Relaxed structures: In3GaSe2S2

One point defect at a time was put into strained In3GaSe2S2: Se vacancy (site 2 of 2); In vacancy (site 2 of 3). The perfect cell has 32 atoms. Its lattice was held, and the atoms relaxed.

In3GaSe2S2 (P3m1), under +1.5% of biaxial strain in the (0001) plane, relaxed in PBE+D3(BJ):
{"group": "P3m1", "cell": {"a": 3.942, "c": 16.043}, "sites": [["Ga", "1c", "2/3", "1/3", 0.0868], ["In", "1b", "1/3", "2/3", 0.4121], ["In", "1b", "1/3", "2/3", 0.5858], ["In", "1c", "2/3", "1/3", 0.9224], ["S", "1a", 0, 0, 0.144], ["S", "1a", 0, 0, 0.8512], ["Se", "1c", "2/3", "1/3", 0.329], ["Se", "1c", "2/3", "1/3", 0.6688]]}

A neutral Se vacancy (site 2 of 2) in In3GaSe2S2 (P3m1), under +1.5% of biaxial strain in the (0001) plane, 32-atom cell, relaxed in PBE+D3(BJ):
{"group": "P3m1", "cell": {"a": 7.884, "c": 16.043}, "sites": [["Ga", "1a", 0, 0, 0.9129], ["Ga", "3d", 0.001, 0.5005, 0.9151], ["In", "1a", 0, 0, 0.0774], ["In", "1b", "1/3", "2/3", 0.4119], ["In", "1b", "1/3", "2/3", 0.5853], ["In", "3d", 0.001, 0.5005, 0.0799], ["In", "3d", 0.2951, 0.1476, 0.4096], ["In", "3d", 0.3266, 0.1633, 0.5863], ["S", "1c", "2/3", "1/3", 0.1499], ["S", "1c", "2/3", "1/3", 0.8581], ["S", "3d", 0.1654, 0.3309, 0.1513], ["S", "3d", 0.1672, 0.3344, 0.8566], ["Se", "1a", 0, 0, 0.6752], ["Se", "3d", 0.5004, 0.0008, 0.6679], ["Se", "3d", 0.5022, 0.0043, 0.3328]]}

A neutral In vacancy (site 2 of 3) in In3GaSe2S2 (P3m1), under +1.5% of biaxial strain in the (0001) plane, 32-atom cell, spin-polarized, relaxed in PBE+D3(BJ):
{"group": "P3m1", "cell": {"a": 7.884, "c": 16.043}, "sites": [["Ga", "1c", "2/3", "1/3", 0.9155], ["Ga", "3d", 0.1673, 0.3345, 0.9155], ["In", "1a", 0, 0, 0.504], ["In", "1c", "2/3", "1/3", 0.0805], ["In", "3d", 0.1676, 0.3351, 0.0808], ["In", "3d", 0.5057, 0.0114, 0.5913], ["In", "3d", 0.5058, 0.0116, 0.4168], ["S", "1b", "1/3", "2/3", 0.1548], ["S", "1b", "1/3", "2/3", 0.8553], ["S", "3d", 0.3321, 0.166, 0.8581], ["S", "3d", 0.3326, 0.1663, 0.1518], ["Se", "1c", "2/3", "1/3", 0.3257], ["Se", "1c", "2/3", "1/3", 0.6824], ["Se", "3d", 0.1431, 0.2862, 0.3691], ["Se", "3d", 0.1431, 0.2862, 0.6391]]}
